Relaxed structures: ThNi2B2C

In ThNi2B2C, a fraction x of the Th atoms was replaced by Y. Every composition used one cell of 12 atoms with 2 of these sites, and the atoms and the lattice relaxed.

ThNi2B2C (Fmmm), relaxed in r2SCAN:
{"group": "Fmmm", "cell": {"a": 5.209, "b": 5.218, "c": 10.113}, "sites": [["B", "8i", 0, 0, 0.1492], ["C", "4a", 0, 0, 0], ["Ni", "8f", 0.25, 0.25, 0.25], ["Th", "4b", 0, 0, 0.5]]}

ThNi2B2C (Fmmm), relaxed in PBEsol:
{"group": "Fmmm", "cell": {"a": 5.187, "b": 5.2, "c": 9.975}, "sites": [["B", "8i", 0, 0, 0.151], ["C", "4a", 0, 0, 0], ["Ni", "8f", 0.25, 0.25, 0.25], ["Th", "4b", 0, 0, 0.5]]}

YThNi4B4C2 (Cmmm), relaxed in PBEsol:
{"group": "Cmmm", "cell": {"a": 5.086, "b": 10.138, "c": 5.082}, "sites": [["B", "4i", 0, 0.1485, 0], ["B", "4j", 0, 0.3524, 0.5], ["C", "2a", 0, 0, 0], ["C", "2c", 0, 0.5, 0.5], ["Ni", "8m", 0.25, 0.25, 0.2518], ["Th", "2b", 0, 0.5, 0], ["Y", "2d", 0, 0, 0.5]]}

YNi2B2C (Fmmm), relaxed in r2SCAN:
{"group": "Fmmm", "cell": {"a": 4.976, "b": 4.979, "c": 10.4}, "sites": [["B", "8i", 0, 0, 0.1435], ["C", "4a", 0, 0, 0], ["Ni", "8f", 0.25, 0.25, 0.25], ["Y", "4b", 0, 0, 0.5]]}

YNi2B2C (Fmmm), relaxed in PBEsol:
{"group": "Fmmm", "cell": {"a": 4.954, "b": 4.957, "c": 10.312}, "sites": [["B", "8i", 0, 0, 0.1448], ["C", "4a", 0, 0, 0], ["Ni", "8f", 0.25, 0.25, 0.25], ["Y", "4b", 0, 0, 0.5]]}
